Magnetic moments of Co2SiO5 (Cmc21)

The starting structure is that of Bi2GeO5 (Cmc21), with Bi replaced by Co, and Ge replaced by Si.

VASP relaxed the atoms and the lattice in PBE+U, with PBE PAW potentials (O, Si, Co), a 520 eV cutoff, Gaussian smearing of 0.05 eV, U = 3.32 eV on Co d and 5×5×4 k-points along the computed cell's own vectors. r2SCAN was run once at that geometry, with no U, from the same starting spins. The spins are collinear and spin–orbit coupling is left out, so no moment has an orbital part. An atom's moment is the part within a sphere round it, so the atoms' moments needn't add up to the cell's. In a test, such moments on V to Ni lay typically 0.2 to 0.4 μB from measured ordered moments. In a test, a search of spin orders like the one below ended with antiparallel spins for three in four known antiferromagnets, and with parallel ones for seven in eight ferromagnets.

Computing times, on virtual CPUs of a shared Intel Xeon server
Method | k-points | Work | Runs | Total CPU time
PBE+U (VASP) | 5×5×4 | 1 cell of 16 atoms, relaxed | 28 | 8.1 h
r2SCAN (VASP) | 5×5×4 | 1 cell of 16 atoms, fixed geometry | 1 | 59 min
A total includes any relaxation, mostly from another method's geometry, and further runs for band edges, spin states, other properties or references, whose cells and meshes can differ.

The atoms moved far, or the cell changed much in shape, as it relaxed. So its bonds may not be those of the starting structure. The PBE+U formation energy is against the pure elements, each relaxed by the same method but with no U on Co. It includes the fitted corrections of Wang et al. (2021) that the Materials Project uses: −0.687 eV for each O and −1.638 eV for each Co. In a test on known compounds, such values lay typically 0.05 eV per atom from measured enthalpies, and over 0.18 in one case of ten. It doesn't show whether the crystal is stable against other compounds.

The crystal is orthorhombic (Cmc21). Its 16-atom cell in extended XYZ format, in Å:
16
Lattice="6.8887 -2.5705 0 6.8887 2.5705 0 0 0 5.1729" pbc="T T T"
O 3.868 0.636 2.033
O 9.909 -0.636 4.619
O 3.868 -0.636 4.619
O 9.909 0.636 2.033
O 5.561 -1.956 2.184
O 8.216 1.956 4.77
O 6.889 0.098 3.309
O 6.889 -0.098 0.722
O 8.216 -1.956 2.184
O 5.561 1.956 4.77
Si 6.889 -0.983 2.085
Si 6.889 0.983 4.672
Co 11.177 0.532 3.661
Co 2.601 -0.532 1.075
Co 11.177 -0.532 1.075
Co 2.601 0.532 3.661

Spin moments in μB, in the same order of atoms:
PBE+U: 0.18 −0.18 0.18 −0.18 0.15 −0.15 0.00 0.00 −0.15 0.15 0.00 0.00 2.88 −2.88 2.88 −2.88
r2SCAN: 0.22 −0.22 0.22 −0.22 0.16 −0.16 0.00 0.00 −0.16 0.16 0.00 0.00 2.77 −2.77 2.77 −2.77

Property | Method and value
Net spin moment of the 16-atom cell | PBE+U gives 0.00 μB, r2SCAN gives 0.00 μB
Formation energy | PBE+U gives −1.886 eV/atom
Volume | PBE+U gives 11.45 Å³ per atom

In PBE+U the state given has antiparallel spins that cancel, and a gap at the computed k-points. Its spins started with sizes of 4 μB on Co. The crystal was first relaxed from a start with parallel spins, and two other patterns of signs were then tried at that geometry. The lower lay 223 meV per atom of Co below the first state, so it was relaxed in its turn and is the one given. The first had parallel spins, with a net moment of 16.00 μB for this cell. An order that wasn't tried may lie lower. The same was done from low starting moments on Co, which ended 94 meV per atom higher, with no moment on Co. The relaxation kept the symmetry of the atoms and their starting spins. Any distortions of under 0.02 Å were then averaged out.